Monoclinic SbSeS from first principles

This crystal was derived from SbSe2 (C2/m) by replacing 50% of the Se by S in an ordered pattern.

HSE06+D3: hybrid DFT (VASP), gave the structure
r2SCAN+D3(BJ): meta-GGA DFT (our DFT code), relaxed for itself
PET-OMat-S+D3(BJ): machine-learned potential, relaxed for itself

Computing times, on virtual CPUs of a shared AMD EPYC server
Method | k-points | One run
HSE06+D3 (VASP) | 3×3×3 | not given
r2SCAN+D3(BJ) (our DFT code) | 7×7×7 | 3.7 min on 2 CPUs
TM (VASP) | 7×7×7 | not given
r2SCAN+D4 (our DFT code) | 7×7×7 | 3 min on 4 CPUs
PET-OMat-S+D3(BJ) | n/a | under 1 s on 1 CPU
One run is the wall time to compute the 12-atom cell from scratch, at fixed geometry with those k-points, plus any analysis of its bands, orbitals and charges, which differs between methods. Semilocal runs correct the energies, forces and stresses of HSE06+D3 (VASP) for a coarse k-mesh, and a single run's time leaves them out.

Spin-orbit coupling is left out of the properties listed below, though the crystal holds Sb. The formation energy's elemental references include the S8 molecule. HSE06+D3 (VASP): In tests on layered crystals, this functional mostly had a layer's own lattice within 1%, but put the layers 2 to 3% too far apart. The HSE06+D3 k-mesh is coarse, which can put its gap about 0.1 eV off.

The crystal is monoclinic (Cm). Its primitive cell in POSCAR format:
SbSeS
1.0
-3.9709 0 0
1.9855 7.824 -0.066
1.9855 0.995 -10.0617
S Se Sb
4 4 4
Direct
0.8229 0.5096 0.1362
0.7137 0.0636 0.3637
0.5841 0.6219 0.5464
0.5349 0.1191 0.9508
0.1594 0.4745 0.8444
0.2969 0.9398 0.6541
0.4143 0.3966 0.432
0.4703 0.8672 0.0734
0.8831 0.1917 0.5745
0.1251 0.8248 0.4254
0.8129 0.6982 0.9275
0.1824 0.293 0.0718

At 0 K, PET-OMat-S+D3(BJ) finds no imaginary vibration in a supercell of 24 atoms. Its HSE06+D3 energy of mixing from SbSe2 and SbS2 in the C2/m structure is +10 meV/atom.

Property | HSE06+D3 | r2SCAN+D3(BJ) | PET-OMat-S+D3(BJ)
Band gap (eV) | 1.48 | 1.09 | n/a
Formation energy (eV/atom) | n/a | −0.279 | −0.266
Volume per atom (Å³) | 26.03 | 25.75 | 24.54
Bulk modulus (GPa) | n/a | n/a | 32

In HSE06+D3 the gap is indirect. rVV10 in our DFT code disagrees on the band gap, giving 0.72 eV. The hybrid DSH in our DFT code has no result, as it needs a permittivity, and no sound one was reached.